Relaxed structures: TiSn4S5Se5

In a sheet of TiSn4S5Se5, one S atom in 10 (site 1 of 5) was replaced by P or Bi. All runs used one cell of 30 atoms, in which the atoms and the in-plane lattice relaxed.

A sheet of TiSn4S5Se5, relaxed in r2SCAN:
30
Lattice="16.2289 0.0007 0 -0.8519 7.3866 0 0 0 16.2754" pbc="T T F"
Se 15 1.73 6.531
Se 11.443 3.191 6.512
Se 14.575 5.424 6.531
Se 11.017 6.884 6.512
S 8.446 0.975 6.692
S 5.187 2.469 6.748
S 8.02 4.668 6.692
S 4.761 6.163 6.748
S 2.227 0.257 6.762
S 1.801 3.95 6.762
Ti 6.43 0.74 7.912
Ti 6.004 4.433 7.912
Sn 12.778 1.474 8.096
Sn 12.352 5.167 8.096
Sn 0.052 0.006 8.154
Sn 3.015 2.219 8.248
Sn 9.323 2.947 8.185
Sn -0.374 3.699 8.154
Sn 2.589 5.912 8.248
Sn 8.897 6.64 8.185
S 10.657 1.229 9.566
S 0.85 1.969 9.628
Se 7.14 2.695 9.592
S 10.231 4.923 9.566
S 0.424 5.663 9.628
Se 6.714 6.389 9.592
Se 4.426 0.511 9.705
Se 13.645 3.445 9.706
Se 4 4.204 9.705
Se 13.219 7.138 9.706

A sheet of TiSn4S5Se5, relaxed in PBEsol (doubtful: it relaxed to a cell whose proportions differ from the given one's by over 8%):
30
Lattice="16.091 -0.0005 0 -0.8452 7.3285 0 0 0 16.2754" pbc="T T F"
Se 14.869 1.715 6.547
Se 11.339 3.165 6.531
Se 14.446 5.379 6.547
Se 10.917 6.829 6.531
S 8.391 0.968 6.672
S 5.126 2.448 6.687
S 7.968 4.632 6.672
S 4.704 6.112 6.687
S 2.197 0.253 6.765
S 1.775 3.918 6.765
Ti 6.372 0.735 7.814
Ti 5.95 4.399 7.814
Sn 12.669 1.461 8.124
Sn 12.246 5.126 8.124
Sn 0.049 0.006 8.185
Sn 9.24 2.922 8.215
Sn -0.373 3.67 8.185
Sn 8.817 6.586 8.215
Sn 2.991 2.201 8.255
Sn 2.569 5.866 8.255
Se 7.025 2.666 9.543
Se 6.602 6.331 9.543
S 10.569 1.219 9.608
S 10.146 4.883 9.608
Se 4.457 0.514 9.674
S 0.853 1.955 9.667
Se 13.53 3.417 9.749
Se 4.035 4.178 9.674
S 0.431 5.619 9.667
Se 13.108 7.081 9.749

A sheet of TiSn4S5Se5, relaxed in HSE03:
30
Lattice="16.1858 0.0014 0 -0.8493 7.363 0 0 0 16.2754" pbc="T T F"
Se 14.963 1.726 6.532
Se 11.41 3.181 6.511
Se 14.538 5.407 6.532
Se 10.986 6.863 6.511
S 8.413 0.97 6.702
S 7.988 4.652 6.702
S 2.227 0.257 6.769
S 5.183 2.463 6.759
S 1.803 3.939 6.769
S 4.759 6.145 6.759
Ti 6.407 0.739 7.942
Ti 5.982 4.42 7.942
Sn 12.743 1.47 8.087
Sn 12.318 5.151 8.087
Sn 0.053 0.006 8.15
Sn 3.013 2.213 8.244
Sn 9.294 2.937 8.176
Sn -0.372 3.688 8.15
Sn 2.588 5.894 8.244
Sn 8.87 6.619 8.176
S 10.627 1.225 9.549
S 10.202 4.907 9.549
S 0.85 1.963 9.615
Se 7.119 2.686 9.601
S 0.426 5.645 9.615
Se 6.694 6.368 9.601
Se 4.417 0.509 9.707
Se 13.608 3.435 9.693
Se 3.993 4.191 9.707
Se 13.183 7.116 9.693

P substituting for S (site 1 of 5) in a sheet of TiSn4S5Se5, 1 in 10, spin-polarized, relaxed in r2SCAN:
30
Lattice="16.3538 0.0398 0 -0.8408 7.2879 0 0 0 16.2754" pbc="T T F"
Se 11.562 3.206 6.448
Se 11.149 6.797 6.448
Se 14.711 5.386 6.521
Se 15.073 1.74 6.56
S 2.213 0.261 6.707
S 8.44 0.973 6.654
S 5.224 2.451 6.738
S 1.814 3.896 6.724
S 4.802 6.091 6.737
S 8.125 4.63 6.785
Ti 6.546 0.756 7.943
Ti 5.999 4.384 7.895
Sn 0.045 0.006 8.149
Sn 12.81 1.477 8.144
Sn 12.463 5.129 8.081
Sn 3.022 2.192 8.192
Sn 9.441 2.917 8.219
Sn -0.382 3.647 8.159
Sn 2.601 5.841 8.185
Sn 9.016 6.597 8.219
S 0.887 1.951 9.617
Se 7.168 2.672 9.632
S 10.381 4.89 9.592
S 0.481 5.591 9.612
Se 6.747 6.318 9.631
Se 4.443 0.512 9.669
P 10.723 1.236 9.656
Se 13.797 3.462 9.73
Se 4.072 4.163 9.697
Se 13.388 7.057 9.726

P substituting for S (site 1 of 5) in a sheet of TiSn4S5Se5, 1 in 10, spin-polarized, relaxed in PBEsol (doubtful: it relaxed to a cell whose proportions differ from the given one's by over 8%):
30
Lattice="16.2469 0.05 0 -0.8305 7.1959 0 0 0 16.2754" pbc="T T F"
Se 11.498 3.17 6.462
Se 11.09 6.724 6.461
S 8.407 0.968 6.608
Se 14.958 1.727 6.6
Se 14.618 5.328 6.559
S 2.166 0.257 6.713
S 5.173 2.417 6.668
S 1.778 3.844 6.73
S 4.753 6.021 6.668
S 8.085 4.577 6.757
Ti 6.492 0.75 7.838
Ti 5.949 4.332 7.808
Sn 12.386 5.073 8.111
Sn 0.042 0.006 8.206
Sn 12.722 1.466 8.18
Sn 3.001 2.167 8.198
Sn 9.376 2.885 8.212
Sn -0.38 3.601 8.215
Sn 2.583 5.769 8.188
Sn 8.957 6.52 8.211
Se 4.502 0.517 9.629
Se 7.076 2.637 9.57
S 10.328 4.837 9.624
Se 6.661 6.239 9.57
P 10.636 1.226 9.691
S 0.903 1.93 9.674
Se 4.137 4.125 9.665
S 0.504 5.524 9.669
Se 13.708 3.431 9.795
Se 13.304 6.974 9.79

P substituting for S (site 1 of 5) in a sheet of TiSn4S5Se5, 1 in 10, spin-polarized, relaxed in HSE06:
30
Lattice="16.2609 0.0319 0 -0.8394 7.27 0 0 0 16.2754" pbc="T T F"
Se 11.503 3.199 6.44
Se 11.089 6.771 6.44
Se 14.628 5.366 6.531
Se 14.992 1.729 6.569
S 2.212 0.261 6.73
S 8.382 0.965 6.653
S 1.806 3.886 6.744
S 5.197 2.45 6.752
S 8.073 4.614 6.778
S 4.775 6.066 6.751
Ti 6.496 0.749 7.949
Ti 5.983 4.371 7.938
Sn 12.744 1.468 8.134
Sn 12.391 5.112 8.083
Sn 0.048 0.005 8.154
Sn 3.016 2.187 8.2
Sn 9.381 2.901 8.2
Sn -0.377 3.64 8.162
Sn 2.596 5.826 8.192
Sn 8.956 6.579 8.2
P 10.653 1.228 9.628
S 0.88 1.944 9.61
Se 7.112 2.659 9.627
S 10.303 4.871 9.562
S 0.475 5.578 9.606
Se 6.692 6.299 9.627
Se 4.433 0.51 9.679
Se 13.708 3.445 9.715
Se 4.035 4.149 9.706
Se 13.298 7.034 9.712

P substituting for S (site 1 of 5) in a sheet of TiSn4S5Se5, 1 in 10, spin-polarized, relaxed in HSE03:
30
Lattice="16.2781 0.0307 0 -0.8409 7.2792 0 0 0 16.2754" pbc="T T F"
Se 11.515 3.201 6.437
Se 11.101 6.779 6.437
Se 14.645 5.372 6.532
S 8.39 0.966 6.65
Se 15.009 1.73 6.569
S 2.213 0.261 6.732
S 5.202 2.453 6.75
S 1.807 3.891 6.746
S 4.781 6.073 6.749
S 8.081 4.619 6.774
Ti 6.501 0.749 7.943
Ti 5.99 4.376 7.936
Sn 12.755 1.468 8.13
Sn 12.401 5.117 8.08
Sn 0.049 0.005 8.159
Sn 3.02 2.19 8.202
Sn 9.391 2.904 8.196
Sn -0.377 3.645 8.167
Sn 2.599 5.833 8.195
Sn 8.965 6.586 8.196
P 10.662 1.228 9.63
S 0.881 1.947 9.616
Se 7.118 2.661 9.625
S 10.314 4.877 9.563
S 0.476 5.585 9.612
Se 6.697 6.307 9.625
Se 4.442 0.511 9.679
Se 13.72 3.449 9.72
Se 4.044 4.155 9.708
Se 13.31 7.041 9.716

Bi substituting for S (site 1 of 5) in a sheet of TiSn4S5Se5, 1 in 10, spin-polarized, relaxed in r2SCAN:
30
Lattice="16.5556 0.1158 0 -0.8177 7.3927 0 0 0 16.2754" pbc="T T F"
Se 11.419 7.002 6.209
Se 15.515 1.945 6.34
Se 11.763 3.454 6.39
Se 14.977 5.639 6.463
S 8.279 1.121 6.596
S 2.322 0.336 6.764
S 1.894 4.03 6.767
S 5.289 2.583 6.902
S 8.146 4.692 6.864
S 4.911 6.205 6.988
Sn 9.095 6.905 7.372
Sn 13.299 1.736 7.694
Sn 12.713 5.347 8.013
Sn 0.136 0.074 8.071
Ti 6.423 0.925 8.131
Sn -0.287 3.807 8.089
Sn 3.078 2.285 8.29
Sn 9.543 3.042 8.299
Ti 6.107 4.491 8.274
Sn 2.714 5.975 8.281
Se 13.513 7.4 9.523
S 0.834 2.034 9.581
Se 14.007 3.601 9.569
S 0.451 5.744 9.597
Se 4.418 0.559 9.82
Se 7.207 2.684 9.773
Se 4.002 4.239 9.849
S 10.735 4.992 9.795
Se 6.755 6.422 9.891
Bi 9.384 7.127 10.216

Bi substituting for S (site 1 of 5) in a sheet of TiSn4S5Se5, 1 in 10, spin-polarized, relaxed in PBEsol (doubtful: it relaxed to a cell whose proportions differ from the given one's by over 8%):
30
Lattice="16.3854 0.0291 0 -0.8475 7.3076 0 0 0 16.2754" pbc="T T F"
Se 11.372 6.785 6.188
Se 11.604 3.291 6.45
S 8.21 1.133 6.516
Se 15.273 1.804 6.474
Se 14.797 5.448 6.535
S 2.254 0.316 6.8
S 5.21 2.533 6.805
S 1.817 3.947 6.81
S 8.043 4.582 6.761
S 4.803 6.114 6.915
Sn 9.004 6.792 7.259
Sn 13.06 1.558 7.872
Ti 6.374 0.818 8.003
Ti 6.025 4.331 8.117
Sn 12.564 5.177 8.068
Sn 0.109 0.052 8.175
Sn -0.337 3.721 8.201
Sn 3.028 2.259 8.321
Sn 9.421 2.987 8.267
Sn 2.631 5.901 8.308
S 0.845 1.996 9.69
Se 7.055 2.681 9.688
Se 13.801 3.462 9.694
S 0.44 5.653 9.692
Se 6.672 6.425 9.701
Se 13.369 7.158 9.658
Se 4.457 0.574 9.788
Se 4.053 4.23 9.822
S 10.55 4.955 9.756
Bi 9.298 7.183 10.079
